Relaxed structures: InGa6AsSb6

One point defect at a time was put into InGa6AsSb6: Ga vacancy (site 3 of 6); Li interstitial. The perfect cell has 42 atoms. Its lattice was held, and the atoms relaxed.

InGa6AsSb6 (P1), relaxed in r2SCAN:
42
Lattice="6.5032 3.7543 -0.0002 0.0003 -7.5091 -0.0002 -2.1664 -1.2522 -24.8143" pbc="T T T"
Sb 0.002 -5.007 -22.242
Sb 2.169 -1.252 -22.242
Sb 4.337 2.502 -22.242
Ga 2.169 -3.755 -21.358
Ga 0.001 -0.001 -21.358
Ga 4.337 -0.001 -21.358
Sb 2.169 -3.755 -18.702
Sb 0.001 -0.001 -18.702
Sb 4.337 -0.001 -18.702
Ga 0.001 -2.504 -17.815
Ga 4.336 -2.504 -17.815
Ga 2.169 1.251 -17.815
Sb 0.001 -2.503 -15.16
Sb 4.337 -2.504 -15.16
Sb 2.169 1.251 -15.16
Ga 0.001 -5.007 -14.272
Ga 2.169 -1.252 -14.272
Ga 4.337 2.502 -14.272
Sb 0 -5.006 -11.631
Sb 2.168 -1.252 -11.631
Sb 4.336 2.503 -11.631
In 2.168 -3.756 -10.476
In 0 -0.001 -10.475
In 4.336 -0.001 -10.476
Sb 2.168 -3.755 -7.666
Sb 0 0 -7.666
Sb 4.336 0 -7.666
Ga 0 -2.503 -6.772
Ga 4.336 -2.503 -6.772
Ga 2.168 1.251 -6.772
As 0 -2.503 -4.317
As 4.336 -2.503 -4.318
As 2.168 1.251 -4.317
Ga 0 -5.006 -3.632
Ga 2.168 -1.252 -3.632
Ga 4.335 2.503 -3.632
Sb 0.001 -5.006 -0.965
Sb 2.168 -1.251 -0.965
Sb 4.336 2.503 -0.965
Ga 2.168 -3.755 -0.084
Ga 0 0 -0.083
Ga 4.336 0 -0.084

InGa6AsSb6 (started in P1), relaxed in r2SCAN+D3(BJ):
{"group": "Cm", "cell": {"a": 7.468, "b": 4.312, "c": 24.812, "beta": 95.76}, "sites": [["As", "2a", 0.1087, 0.5, 0.8262], ["Ga", "2a", 0.0758, 0.5, 0.7272], ["Ga", "2a", 0.1416, 0, 0.4248], ["Ga", "2a", 0.2131, 0.5, 0.1392], ["Ga", "2a", 0.2846, 0, 0.8536], ["Ga", "2a", 0.4274, 0, 0.282], ["Ga", "2a", 0.4988, 0.5, 0.9966], ["In", "2a", 0.3594, 0.5, 0.578], ["Sb", "2a", 0.0345, 0, 0.1036], ["Sb", "2a", 0.1771, 0, 0.5312], ["Sb", "2a", 0.2488, 0.5, 0.2463], ["Sb", "2a", 0.3203, 0, 0.9611], ["Sb", "2a", 0.3971, 0.5, 0.6912], ["Sb", "2a", 0.4629, 0, 0.389]]}

A neutral Ga vacancy (site 3 of 6) in InGa6AsSb6 (P1), 42-atom cell, spin-polarized, relaxed in r2SCAN:
41
Lattice="6.5032 3.7543 -0.0002 0.0003 -7.5091 -0.0002 -2.1664 -1.2522 -24.8143" pbc="T T T"
Sb 0 -5.005 -22.274
Sb 2.17 -1.254 -22.274
Sb 4.333 2.5 -22.274
Ga 2.168 -3.757 -21.379
Ga 0 -0.002 -21.385
Ga 4.335 -0.001 -21.379
Sb 2.167 -3.758 -18.704
Sb 0.001 -0.001 -18.708
Sb 4.334 -0.001 -18.704
Ga 0 -2.505 -17.809
Ga 4.335 -2.506 -17.809
Ga 2.166 1.249 -17.799
Sb 0.001 -2.505 -15.14
Sb 4.336 -2.505 -15.14
Sb 2.168 1.249 -15.126
Ga -0.005 -5.006 -14.227
Ga 2.168 -1.26 -14.224
Ga 4.342 2.504 -14.227
Sb 0.008 -5.015 -11.579
Sb 2.168 -1.245 -11.576
Sb 4.331 2.496 -11.579
In 2.169 -3.754 -10.339
In -0.006 -0.006 -10.333
In 4.344 -0.006 -10.338
Sb 0.238 -7.368 -7.529
Sb 2.171 -4.015 -7.533
Sb 4.111 0.136 -7.533
Ga 0.002 -2.495 -6.857
Ga 4.342 -2.499 -6.858
As 2.168 -6.257 -4.466
As 0.002 -2.501 -4.365
As 4.337 -2.501 -4.365
Ga 0.03 -5.021 -3.729
Ga 4.308 -5.022 -3.731
Ga 2.169 -1.217 -3.728
Sb 0.007 -5.01 -1.022
Sb 4.325 -5.011 -1.021
Sb 2.167 -1.241 -1.02
Ga -0.003 -7.509 -0.14
Ga 2.166 -3.753 -0.14
Ga 4.336 -0.001 -0.14

A neutral Ga vacancy (site 3 of 6) in InGa6AsSb6 (P1), 42-atom cell, spin-polarized, relaxed in PBEsol:
41
Lattice="6.4796 3.74 0.0004 0.0008 -7.4815 0.0004 -2.162 -1.2454 -24.7192" pbc="T T T"
Sb -0.003 -4.983 -22.202
Sb 2.16 -1.248 -22.202
Sb 4.314 2.493 -22.203
Ga 2.157 -3.742 -21.298
Ga -0.003 0 -21.306
Ga 4.315 0 -21.298
Sb 2.157 -3.744 -18.629
Sb -0.001 0.001 -18.634
Sb 4.314 0.001 -18.629
Ga -0.003 -2.494 -17.73
Ga 4.317 -2.495 -17.729
Ga 2.156 1.246 -17.712
Sb -0.001 -2.493 -15.066
Sb 4.32 -2.494 -15.065
Sb 2.159 1.247 -15.043
Ga -0.009 -4.983 -14.145
Ga 2.158 -1.257 -14.145
Ga 4.328 2.499 -14.145
Sb 0.003 -4.991 -11.499
Sb 2.158 -1.243 -11.499
Sb 4.318 2.493 -11.499
In 2.16 -3.742 -10.256
In 4.319 0 -10.256
In 0 0 -10.249
Sb 2.163 -4.095 -7.457
Sb 4.015 0.18 -7.458
Sb 0.32 0.186 -7.449
Ga 0.003 -2.49 -6.868
Ga 4.326 -2.493 -6.867
As 2.158 -6.235 -4.567
As 0.001 -2.492 -4.367
As 4.321 -2.492 -4.367
Ga 0.037 -5.008 -3.754
Ga 4.283 -5.009 -3.757
Ga 2.16 -1.203 -3.754
Sb 0.009 -4.993 -1.049
Sb 2.159 -1.236 -1.049
Sb 4.307 2.487 -1.049
Ga 2.158 -3.738 -0.158
Ga -0.005 -0.003 -0.159
Ga 4.321 -0.004 -0.158

A neutral Ga vacancy (site 3 of 6) in InGa6AsSb6 (P1), 42-atom cell, spin-polarized, relaxed in r2SCAN+D3(BJ):
41
Lattice="6.4679 3.7338 -0.0001 0.0004 -7.4683 -0.0001 -2.1554 -1.245 -24.6864" pbc="T T T"
Sb 0 -4.977 -22.16
Sb 2.158 -1.247 -22.16
Sb 4.309 2.487 -22.161
Ga 2.155 -3.736 -21.269
Ga 0 -0.001 -21.274
Ga 4.31 0 -21.269
Sb 2.155 -3.737 -18.608
Sb 0.001 0 -18.611
Sb 4.31 0 -18.608
Ga -0.001 -2.49 -17.716
Ga 4.311 -2.491 -17.716
Ga 2.154 1.243 -17.704
Sb 0.001 -2.49 -15.062
Sb 4.313 -2.49 -15.062
Sb 2.156 1.244 -15.045
Ga -0.006 -4.976 -14.15
Ga 4.319 2.493 -14.15
Ga 2.156 -1.253 -14.15
Sb 0.006 -4.983 -11.516
Sb 2.156 -1.239 -11.515
Sb 4.309 2.487 -11.516
In 2.157 -3.731 -10.273
In -0.002 -0.002 -10.269
In 4.317 -0.002 -10.273
Sb 0.266 -7.314 -7.476
Sb 2.159 -4.031 -7.482
Sb 4.058 0.151 -7.482
Ga 0.003 -2.486 -6.84
Ga 4.315 -2.489 -6.84
As 2.155 1.244 -4.475
As 0.001 -2.489 -4.349
As 4.313 -2.489 -4.349
Ga 0.031 -4.997 -3.709
Ga 2.156 -1.209 -3.708
Ga 4.281 2.471 -3.712
Sb 0.007 -4.983 -1.019
Sb 2.155 -1.236 -1.018
Sb 4.302 2.484 -1.019
Ga 2.155 -3.733 -0.14
Ga -0.003 -0.001 -0.14
Ga 4.313 -0.002 -0.14
